Ni2AuIn3 (Cccm)

The starting structure is that of NiIn (P6/mmm), with 1/3 of the Ni replaced by Au in one ordered arrangement.

Method
We optimised the atoms and lattice with plane-wave PBEsol in GPAW, keeping the symmetry. For comparison we relaxed it with the machine-learned potential SevenNet-l3i5.

Computing times, on virtual CPUs of a shared server
Method | k-points | One run
PBEsol (GPAW) | 7×7×4 | 4.3 min on 8 CPUs
r2SCAN (VASP) | 7×7×4 | not given
SevenNet-l3i5 | n/a | under 1 s on 1 CPU
One run is the wall time to compute the 12-atom cell from scratch, at fixed geometry with those k-points, plus any analysis of its bands, orbitals and charges, which differs between methods.

The density of states is a broadened average over interpolated bands, and can be 20% or more from the value at the Fermi level itself. The properties listed below are for a state with no moment on Ni.

Structure
The crystal is orthorhombic (Cccm). Its primitive cell in POSCAR format:
Ni2AuIn3
1.0
2.644 -4.7137 0
2.644 4.7137 0
0 0 8.9345
Ni In Au
4 6 2
Direct
0.5 0 0.5
0.5 0.5 0.5
0 0.5 0
0.5 0.5 0
0.3439 0.6561 0.75
0.6561 0.3439 0.75
0 0 0.5
0.3439 0.6561 0.25
0.6561 0.3439 0.25
0 0 0
0 0.5 0.5
0.5 0 0

Stability
At 0 K, SevenNet-l3i5 finds no imaginary vibration in a supercell of 48 atoms.

Properties
Formation energy (eV/atom): PBEsol gives −0.185, SevenNet-l3i5 gives −0.158
Volume per atom (Å³): PBEsol gives 18.56, SevenNet-l3i5 gives 19.47
Bulk modulus (GPa): SevenNet-l3i5 gives 100
Density of states within 0.4 eV of E_F (states/eV per atom): PBEsol gives 0.45

It has no band gap in PBEsol, and the states at the Fermi level are mainly Ni d.